Relaxed structures: Ag2LiAsSe4

In Ag2LiAsSe4, a fraction x of the Se atoms was replaced by Te. Every composition used one cell of 8 atoms with 4 of these sites, and the atoms and the lattice relaxed.

Ag2LiAsSe4 (I-4), relaxed in HISS+SOC:
{"group": "I-4", "cell": {"a": 5.966, "c": 11.308}, "sites": [["Ag", "2a", 0, 0, 0], ["Ag", "2d", 0, 0.5, 0.75], ["As", "2c", 0, 0.5, 0.25], ["Li", "2b", 0, 0, 0.5], ["Se", "8g", 0.2143, 0.2692, 0.3706]]}

Ag2LiAsTeSe3 (P1), relaxed in PBEsol:
8
Lattice="-2.9216 3.157 5.6722 2.7851 -2.9221 5.4835 2.9591 2.963 -5.5541" pbc="T T T"
Se 1.713 1.147 -1.187
Li 2.348 3.45 -0.338
Ag 3.263 0.011 2.837
As 0.138 3.118 2.86
Se 1.357 1.514 4.132
Ag 2.602 3.027 5.765
Te 1.249 -1.027 6.68
Se -1.449 1.669 7.237

Ag2LiAsTeSe3 (P1), relaxed in HSE06:
8
Lattice="-3.0054 3.1068 5.7788 3.0115 -2.9811 5.7222 3.0295 3.0077 -5.7176" pbc="T T T"
Se 1.748 1.277 -1.37
Li 2.756 3.258 -0.116
Se 1.48 4.515 1.667
Ag 3.21 0.007 2.938
As 0.098 3.127 2.942
Se 1.334 1.621 4.256
Ag 2.974 2.971 5.783
Te 1.575 -1.173 7.066

Ag2LiAsTeSe3 (P1), relaxed in HISS+SOC:
8
Lattice="-2.9956 3.0905 5.7708 3.0083 -2.9671 5.7186 3.0232 2.9969 -5.7106" pbc="T T T"
Se 1.756 1.284 -1.389
Li 2.771 3.234 -0.107
Se 1.473 4.474 1.665
Ag 3.163 0.012 2.943
As 0.095 3.11 2.939
Se 1.324 1.635 4.259
Ag 3.006 2.968 5.763
Te 1.584 -1.177 7.077

Ag2LiAsTe2Se2 (C2), relaxed in PBEsol:
{"group": "C2", "cell": {"a": 8.414, "b": 11.673, "c": 5.953, "beta": 132.62}, "sites": [["Ag", "2a", 0, 0.9987, 0], ["Ag", "2b", 0, 0.264, 0.5], ["As", "2b", 0, 0.7548, 0.5], ["Li", "2a", 0, 0.4681, 0], ["Se", "4c", 0.2247, 0.8791, 0.4937], ["Te", "4c", 0.2304, 0.6282, 0.9896]]}

Ag2LiAsTe2Se2 (C2), relaxed in HSE06:
{"group": "C2", "cell": {"a": 8.704, "b": 11.701, "c": 6.159, "beta": 134.0}, "sites": [["Ag", "2a", 0, 0.9961, 0], ["Ag", "2b", 0, 0.26, 0.5], ["As", "2b", 0, 0.757, 0.5], ["Li", "2a", 0, 0.4766, 0], ["Se", "4c", 0.2214, 0.876, 0.505], ["Te", "4c", 0.2252, 0.6291, 0.9716]]}

Ag2LiAsTe4 (I-4), relaxed in PBEsol:
{"group": "I-4", "cell": {"a": 6.253, "c": 12.218}, "sites": [["Ag", "2a", 0, 0, 0], ["Ag", "2d", 0, 0.5, 0.75], ["As", "2c", 0, 0.5, 0.25], ["Li", "2b", 0, 0, 0.5], ["Te", "8g", 0.2381, 0.2565, 0.3759]]}

Ag2LiAsTe4 (I-4), relaxed in HSE06:
{"group": "I-4", "cell": {"a": 6.366, "c": 12.279}, "sites": [["Ag", "2a", 0, 0, 0], ["Ag", "2d", 0, 0.5, 0.75], ["As", "2c", 0, 0.5, 0.25], ["Li", "2b", 0, 0, 0.5], ["Te", "8g", 0.2287, 0.2632, 0.3741]]}

Ag2LiAsTe4 (I-4), relaxed in HISS+SOC:
{"group": "I-4", "cell": {"a": 6.35, "c": 12.276}, "sites": [["Ag", "2a", 0, 0, 0], ["Ag", "2d", 0, 0.5, 0.75], ["As", "2c", 0, 0.5, 0.25], ["Li", "2b", 0, 0, 0.5], ["Te", "8g", 0.2277, 0.264, 0.3736]]}
